Relaxed structures: LiGaS2

One point defect at a time was put into LiGaS2: S vacancy (site 1 of 2); Li-on-S antisite (site 1 of 2); S vacancy (site 2 of 2). The perfect cell has 32 atoms. Its lattice was held, and the atoms relaxed.

LiGaS2 (Pna21), relaxed in r2SCAN (VASP):
{"group": "Pna2_1", "cell": {"a": 6.529, "b": 7.862, "c": 6.241}, "sites": [["Ga", "4a", 0.0733, 0.6264, 0.6219], ["Li", "4a", 0.0856, 0.1234, 0.6185], ["S", "4a", 0.0667, 0.6163, 0.9883], ["S", "4a", 0.0942, 0.1356, 0.0075]]}

A neutral S vacancy (site 1 of 2) in LiGaS2 (Pna21), 32-atom cell, relaxed in r2SCAN (VASP):
31
Lattice="-6.5291 0 -6.2407 6.5291 0 -6.2407 0 -7.8623 -6.2407" pbc="T T T"
S -0.36 -7.047 -15.978
Li 0.478 -4.932 -14.952
Li -2.584 -6.908 -14.948
S 3.886 -6.881 -12.496
S -2.618 -6.729 -12.477
S 0.681 -5.056 -12.478
Ga 6.188 -7.149 -12.14
Ga -0.46 -6.88 -11.7
Ga 2.861 -4.988 -11.727
Ga -3.783 -4.897 -11.734
Li -0.64 -3.192 -11.732
S -0.487 -6.852 -9.426
S 2.895 -4.852 -9.436
S -3.766 -4.794 -9.447
S -0.678 -2.848 -9.355
S 2.62 -1.101 -9.362
S -4.002 -0.989 -9.083
Li -2.796 -6.878 -8.674
Li 0.583 -4.836 -8.662
Ga -2.843 -2.898 -8.579
Ga 3.755 -2.916 -8.575
Ga 0.448 -0.985 -8.649
S -2.79 -3.051 -6.29
S 3.645 -2.957 -6.279
S 0.388 -0.933 -6.347
S 0.603 -5.031 -6.244
Li -3.576 -0.948 -5.489
Li 2.623 -0.933 -5.364
Li -0.506 -2.989 -5.35
S -0.571 -2.689 -2.826
Ga 0.365 -0.725 -1.902

A neutral S vacancy (site 1 of 2) in LiGaS2 (Pna21), 32-atom cell, relaxed in PBEsol (GPAW):
31
Lattice="-6.5452 0 -6.2448 6.5452 0 -6.2448 0 -7.8938 -6.2448" pbc="T T T"
S -0.347 -7.062 -15.994
Li -2.571 -6.938 -14.969
Li 0.478 -4.953 -14.964
S 3.895 -6.936 -12.504
S -2.633 -6.764 -12.502
S 0.687 -5.08 -12.502
Ga 6.213 -7.18 -12.152
Li -0.636 -3.196 -11.793
Ga -0.463 -6.912 -11.709
Ga 2.878 -5.019 -11.735
Ga -3.797 -4.92 -11.743
S -0.485 -6.867 -9.416
S 2.902 -4.887 -9.427
S -3.78 -4.829 -9.439
S -0.675 -2.864 -9.396
S 2.636 -1.094 -9.388
S -4.01 -0.983 -9.073
Li -2.793 -6.907 -8.678
Li 0.583 -4.839 -8.672
Ga 0.453 -0.995 -8.657
Ga -2.843 -2.913 -8.588
Ga 3.76 -2.925 -8.578
S 0.585 -5.04 -6.251
S -2.784 -3.059 -6.281
S 3.639 -2.948 -6.267
S 0.388 -0.959 -6.34
Li -3.63 -0.949 -5.527
Li -0.517 -2.998 -5.328
Li 2.612 -0.927 -5.333
S -0.555 -2.703 -2.806
Ga 0.367 -0.722 -1.883

A neutral Li-on-S antisite (site 1 of 2) in LiGaS2 (Pna21), 32-atom cell, spin-polarized, relaxed in r2SCAN (VASP):
32
Lattice="-6.5291 0 -6.2407 6.5291 0 -6.2407 0 -7.8623 -6.2407" pbc="T T T"
S -0.566 -6.911 -15.701
Li 0.404 -4.836 -15.006
Li -2.814 -6.907 -14.902
S 3.823 -6.799 -12.49
S 0.558 -4.906 -12.54
S -2.744 -6.822 -12.435
Ga 6.102 -7.207 -11.852
Ga -0.509 -6.747 -11.802
Ga -3.863 -4.915 -11.769
Ga 2.752 -4.93 -11.778
Li -0.686 -2.907 -11.814
S -0.616 -7.017 -9.525
S 2.644 -4.89 -9.492
S -3.823 -4.786 -9.481
S -0.727 -2.828 -9.368
S 2.475 -1.098 -9.439
S -4.037 -1.029 -9.318
Li 0.358 -4.941 -8.696
Ga 3.569 -2.998 -8.672
Ga -2.908 -2.86 -8.664
Li -2.885 -6.846 -8.64
Ga 0.306 -0.924 -8.623
S 3.587 -2.998 -6.385
S 0.547 -5.121 -6.284
S -2.977 -2.919 -6.336
S 0.298 -0.899 -6.33
Li -4.393 -0.899 -5.791
Li -0.605 -3.145 -5.659
Li 2.583 -0.926 -5.502
Li -1.891 -0.985 -4.49
S -0.83 -2.806 -3.213
Ga 0.338 -0.995 -2.002

A neutral Li-on-S antisite (site 1 of 2) in LiGaS2 (Pna21), 32-atom cell, spin-polarized, relaxed in PBEsol (GPAW):
32
Lattice="-6.5452 0 -6.2448 6.5452 0 -6.2448 0 -7.8938 -6.2448" pbc="T T T"
S -0.578 -6.937 -15.717
Li 0.392 -4.853 -15.037
Li -2.827 -6.944 -14.912
S 0.566 -4.898 -12.572
S 3.839 -6.835 -12.512
S -2.753 -6.86 -12.447
Ga 6.123 -7.267 -11.867
Ga -0.504 -6.758 -11.819
Ga -3.867 -4.934 -11.773
Ga 2.766 -4.946 -11.789
Li -0.675 -2.906 -11.825
S -0.622 -7.039 -9.524
S 2.64 -4.927 -9.486
S -3.841 -4.814 -9.468
S 2.48 -1.098 -9.467
S -0.726 -2.852 -9.379
S -4.067 -1.022 -9.309
Li -2.898 -6.888 -8.662
Li 0.352 -4.966 -8.698
Ga 3.568 -3.008 -8.679
Ga -2.919 -2.868 -8.66
Ga 0.306 -0.932 -8.625
S 3.596 -2.991 -6.374
S 0.544 -5.16 -6.293
S -2.97 -2.91 -6.317
S 0.304 -0.91 -6.315
Li -4.398 -0.9 -5.8
Li -0.592 -3.172 -5.658
Li 2.598 -0.91 -5.496
Li -1.874 -0.996 -4.521
S -0.825 -2.81 -3.211
Ga 0.313 -0.987 -1.986

A neutral S vacancy (site 2 of 2) in LiGaS2 (Pna21), 32-atom cell, relaxed in r2SCAN (VASP):
31
Lattice="-6.5291 0 -6.2407 6.5291 0 -6.2407 0 -7.8623 -6.2407" pbc="T T T"
S -0.419 -6.973 -15.643
Li 0.766 -4.932 -14.9
Li -2.672 -6.832 -14.839
Li -0.547 -3.02 -12.704
S 3.891 -6.784 -12.465
S 0.479 -0.874 -12.533
S -2.677 -6.767 -12.393
S 0.645 -5.057 -12.443
Ga 2.825 -4.893 -11.764
Ga -0.503 -6.906 -11.714
Ga 6.03 -6.866 -11.673
Ga -3.685 -4.867 -11.629
S 2.822 -4.856 -9.46
S -0.524 -6.991 -9.417
S -3.399 -4.643 -9.383
S 2.31 -1.193 -9.286
S -3.835 -0.987 -9.316
S 5.89 -2.871 -9.124
Li -2.867 -6.954 -8.662
Ga 3.607 -2.907 -8.599
Ga -2.355 -2.656 -8.587
Ga -0.013 -1.266 -8.594
Li 0.682 -5.175 -8.488
S -2.75 -2.979 -6.285
S 3.64 -2.955 -6.309
S 0.358 -0.96 -6.288
S 0.635 -4.967 -6.078
Li 2.637 -0.909 -5.51
Li -3.82 -0.98 -5.427
Li -0.553 -2.95 -5.306
Ga 0.538 -0.956 -2.34

A neutral S vacancy (site 2 of 2) in LiGaS2 (Pna21), 32-atom cell, relaxed in PBEsol (GPAW):
31
Lattice="-6.5452 0 -6.2448 6.5452 0 -6.2448 0 -7.8938 -6.2448" pbc="T T T"
S -0.419 -6.994 -15.634
Li -2.688 -6.861 -14.855
Li 0.772 -4.952 -14.929
Li -0.541 -3.043 -12.697
S 3.905 -6.817 -12.493
S 0.649 -5.087 -12.478
S 0.494 -0.892 -12.528
S -2.691 -6.802 -12.411
Ga 2.837 -4.914 -11.78
Ga -0.502 -6.941 -11.721
Ga 6.053 -6.898 -11.677
Ga -3.688 -4.883 -11.632
S 2.82 -4.884 -9.462
S -0.544 -7.004 -9.409
S -3.392 -4.663 -9.369
S 2.296 -1.187 -9.299
S -3.837 -0.98 -9.338
S 5.907 -2.892 -9.127
Li -2.895 -6.995 -8.681
Ga 3.611 -2.913 -8.607
Ga -2.355 -2.657 -8.597
Ga -0.025 -1.278 -8.597
Li 0.67 -5.179 -8.487
S -2.748 -2.977 -6.285
S 3.654 -2.947 -6.3
S 0.363 -0.989 -6.282
S 0.634 -4.976 -6.077
Li 2.653 -0.895 -5.523
Li -3.818 -0.981 -5.433
Li -0.56 -2.979 -5.303
Ga 0.537 -0.956 -2.345
